Computed properties of FePtPdNi (I-4m2)

The starting structure is a calculated one from the Alexandria database (agm005179316).

VASP relaxed the cell in PBEsol, with PBE PAW potentials (Fe, Ni, Pd, Pt), a 500 eV cutoff, Gaussian smearing of 0.1 eV. A copy was also relaxed with the machine-learned potential SevenNet-l3i5.

Computing times, on virtual CPUs of a shared AMD EPYC server
Method | k-points | One run
PBEsol (VASP) | 14×14×14 | not given
SevenNet-l3i5 | n/a | under 1 s on 1 CPU
PBEsol+DMFT (w2dynamics) | 16×16×16 | 20 min on 8 CPUs
One run is the wall time to compute the 4-atom cell from scratch, at fixed geometry with those k-points, plus any analysis of its bands, orbitals and charges, which differs between methods. DMFT's k-points and times are for primitive cells, which can have fewer atoms, and one run covers its bands and all the iterations of its loop.

The anisotropy is the energy with the spins across an axis, as a mean over such directions, less that with them along it. Here that axis is the crystal's main axis of symmetry. It is the spin-orbit part alone, with no dipolar or shape energy, for a perfectly ordered crystal at 0 K, from the magnetic force theorem on a finer k-mesh than the one listed (in the first method, 23×23×23). In tests on 17 metals, PBEsol gave the measured sign for 16, but came within a factor of two for only 10. Bulk FePtPdNi was computed with parallel spins. At its relaxed geometry under PBEsol, one antiparallel start ends within 15 meV per magnetic atom, so the true order is left open.

Property | PBEsol | SevenNet-l3i5
Formation energy (eV/atom) | −0.124 | −0.103
Spin moment per atom (μB) | 1.07 | n/a
Volume per atom (Å³) | 13.00 | 13.42
Magnetocrystalline anisotropy (positive for an easy axis), in meV/atom | 0.333 | n/a
Magnetocrystalline anisotropy per volume (positive for an easy axis), in MJ/m³ | 4.11 | n/a

It has no band gap in PBEsol. Dynamical mean-field theory (PBEsol+DMFT in w2dynamics; U = 6.6 eV and J = 0.82 eV on Fe d; U = 8.5 eV and J = 0.93 eV on Ni d; U = 5.1 eV and J = 0.7 eV on Pd d) describes the paramagnet at 600 K. Such results depend on U and J. The paramagnet is a bad metal, in which d electrons of Fe scatter too strongly to form quasiparticles, so it has no mass enhancement. It has unscreened d moments of up to 2.8 μB.

At 0 K, SevenNet-l3i5 finds it unstable, with imaginary vibration in a supercell of 32 atoms (down to 101i cm⁻¹).

The crystal is tetragonal, I-4m2 (No. 119), with a = 3.795 Å, c = 7.220 Å. Its sites are Fe 2a (0, 0, 0); Ni 2b (0, 0, 1/2); Pd 2d (1/2, 0, 1/4); Pt 2c (0, 1/2, 1/4).